Crystal record: ZrTaSnSe6 (P3m1)

The starting structure is that of SnSe2 (P-3m1), with 1/3 of the Sn replaced by Ta and 1/3 of the Sn replaced by Zr in one ordered arrangement.

How was it computed?
Structure relaxed by r2SCAN+D3(BJ) in the program VASP. Relaxed separately: rev-vdW-DF2 (VASP).

Computing times, on virtual CPUs of a shared Intel Xeon server
Method | k-points | One run
r2SCAN+D3(BJ) (VASP) | 10×10×2 | not given
r2SCAN+D3(BJ) (GPAW) | 10×10×2 | 11 min on 8 CPUs
rev-vdW-DF2 (VASP) | 10×10×2 | not given
LAK (VASP) | 10×10×2 | not given
One run is the wall time to compute the 9-atom cell from scratch, at fixed geometry with those k-points, plus any analysis of its bands, orbitals and charges, which differs between methods.

The density of states is a broadened average over interpolated bands, and can be 20% or more from the value at the Fermi level itself. The k-mesh alone can make changes of about 3% in the density of states, so its trend here is hardly resolved.

Where are the atoms?
{"space_group": "P3m1 (No. 156)", "abc_angstrom": [3.702, 3.702, 18.606], "angles": [90, 90, 120], "sites": [["Se", "1c", 0.6667, 0.3333, 0.7515], ["Se", "1b", 0.3333, 0.6667, 0.9162], ["Se", "1c", 0.6667, 0.3333, 0.4156], ["Se", "1b", 0.3333, 0.6667, 0.5779], ["Se", "1c", 0.6667, 0.3333, 0.0888], ["Se", "1b", 0.3333, 0.6667, 0.25], ["Zr", "1a", 0, 0, 0.0024], ["Sn", "1a", 0, 0, 0.6649], ["Ta", "1a", 0, 0, 0.3328]]}

What does the calculation predict?
Method | Formation energy (eV/atom) | Volume per atom (Å³) | Density of states at E_F (states/eV per atom)
r2SCAN+D3(BJ) | −0.939 | 24.54 | 0.29
rev-vdW-DF2 | −0.795 | 24.36 | 0.31

It has no band gap in r2SCAN+D3(BJ), and the states at the Fermi level are mainly Ta d.